Relaxed structures: LiInSe2

Films of LiInSe2 with (10-10) faces were cut to different thicknesses. Each has the bulk's composition, and bare surfaces. The in-plane lattice was held at the bulk's, and all atoms relaxed.

LiInSe2 (R-3m), relaxed in PBEsol+D3 (SIESTA):
{"group": "R-3m", "cell": {"a": 3.894, "c": 18.977}, "sites": [["In", "3b", 0, 0, 0.5], ["Li", "3a", 0, 0, 0], ["Se", "6c", 0, 0, 0.2506]]}

The (10-10) surface of LiInSe2 (R-3m), 5.6 Å film, relaxed in PBEsol (our DFT code):
20
Lattice="19.2524 0 0 0 3.8952 0 0 0 17.4978" pbc="T T F"
Se 4.241 1.948 5.966
In 16.032 1.948 6.521
Li 6.823 1.948 6.713
Se 11.886 1.948 6.869
Se 8.549 0 7.098
In 3.816 0 7.591
Li 11.999 0 8.316
Se 17.435 0 8.31
Se 13.707 1.948 8.46
Li 0 1.948 8.749
In 9.626 1.948 8.749
Se 5.546 1.948 9.038
Se 1.818 0 9.188
Li 7.254 0 9.182
In 15.437 0 9.906
Se 10.703 0 10.4
Se 7.366 1.948 10.629
Li 12.43 1.948 10.784
In 3.22 1.948 10.977
Se 15.011 1.948 11.532

The (10-10) surface of LiInSe2 (R-3m), 6.7 Å film, relaxed in PBEsol (our DFT code):
24
Lattice="19.2524 0 0 0 3.8952 0 0 0 18.6223" pbc="T T F"
Se 15.944 0 4.203
In 15.862 1.948 5.757
Se 2.626 1.948 6.134
Li 11.362 0 7.249
Se 9.851 1.948 7.46
Se 13.828 1.948 7.601
In 3.375 0 7.669
Li 0.7 1.948 7.77
Se 17.386 1.948 7.978
In 15.36 0 8.692
Li 7.632 1.948 8.797
Se 4.987 1.948 9.019
Se 1.431 0 9.604
Li 18.038 0 9.825
In 10.31 1.948 9.93
Se 8.284 0 10.644
Li 5.717 0 10.853
Se 11.842 0 11.021
In 3.043 1.948 10.953
Se 15.819 0 11.163
Li 14.308 1.948 11.374
Se 3.792 0 12.488
In 9.808 0 12.865
Se 9.726 1.948 14.419

The (10-10) surface of LiInSe2 (R-3m), 7.9 Å film, relaxed in PBEsol (our DFT code):
28
Lattice="19.2524 0 0 0 3.8952 0 0 0 19.7467" pbc="T T F"
Se 11.522 1.948 6.179
Se 1.669 1.948 6.497
Li 6.849 1.948 6.82
In 16.253 1.948 6.78
Li 12.655 0 7.528
In 3.054 0 7.702
Se 17.803 0 7.799
Se 8.037 0 7.86
In 9.905 1.948 8.146
Se 4.868 1.948 8.26
Li 0.354 1.948 8.697
Se 14.41 1.948 8.74
Se 11.16 0 9.724
Li 6.417 0 9.873
In 16.044 0 9.873
Se 1.675 0 10.023
Li 12.481 1.948 11.05
Se 17.677 1.948 11.007
Se 7.967 1.948 11.487
In 2.93 1.948 11.6
Se 4.798 0 11.886
Se 14.284 0 11.948
In 9.781 0 12.045
Li 0.18 0 12.219
Li 5.986 1.948 12.926
In 15.835 1.948 12.967
Se 11.166 1.948 13.25
Se 1.313 1.948 13.568

The (10-10) surface of LiInSe2 (R-3m), 9.0 Å film, relaxed in PBEsol (our DFT code):
32
Lattice="19.2524 0 0 0 3.8952 0 0 0 20.8712" pbc="T T F"
Se 1.703 1.948 6.443
Se 11.496 1.948 6.722
In 15.98 1.948 6.737
Li 6.671 1.948 7.192
Se 8.103 0 7.48
Se 17.635 0 7.487
In 2.86 0 7.719
Li 12.626 0 7.958
Li 0.151 1.948 8.504
In 9.699 1.948 8.594
Se 4.647 1.948 8.7
Se 14.383 1.948 8.89
Li 6.658 0 9.68
In 16.114 0 9.868
Se 1.471 0 10.065
Se 11.165 0 10.065
Se 8.087 1.948 10.806
Se 17.782 1.948 10.806
In 3.138 1.948 11.003
Li 12.594 1.948 11.191
Se 4.869 0 11.981
Se 14.606 0 12.171
In 9.554 0 12.277
Li 19.102 0 12.367
Li 6.626 1.948 12.914
In 16.392 1.948 13.152
Se 1.618 1.948 13.384
Se 11.149 1.948 13.391
Li 12.581 0 13.679
In 3.273 0 14.134
Se 7.756 0 14.149
Se 17.55 0 14.428

The (10-10) surface of LiInSe2 (R-3m), 9.0 Å film, relaxed in PBEsol+D3 (SIESTA):
32
Lattice="18.9778 0 0 0 3.894 0 0 0 20.8712" pbc="T T F"
Se 1.672 1.947 6.299
Se 11.476 1.947 6.73
In 15.637 1.947 6.689
Li 6.593 1.947 7.053
Se 8.081 0 7.438
In 2.84 0 7.593
Se 17.371 0 7.567
Li 12.597 0 8.039
Li 0.084 1.947 8.37
Se 4.616 1.947 8.613
In 9.651 1.947 8.624
Se 14.194 1.947 9.055
Li 6.478 0 9.585
Se 1.391 0 9.913
In 15.966 0 9.943
Se 11.058 0 10.122
Se 7.919 1.947 10.749
In 3.012 1.947 10.928
Se 17.586 1.947 10.959
Li 12.499 1.947 11.286
Se 4.784 0 11.816
In 9.327 0 12.247
Se 14.362 0 12.258
Li 18.894 0 12.501
Li 6.381 1.947 12.832
Se 1.607 1.947 13.304
In 16.137 1.947 13.278
Se 10.897 1.947 13.433
Li 12.385 0 13.818
Se 7.502 0 14.141
In 3.341 0 14.182
Se 17.306 0 14.572
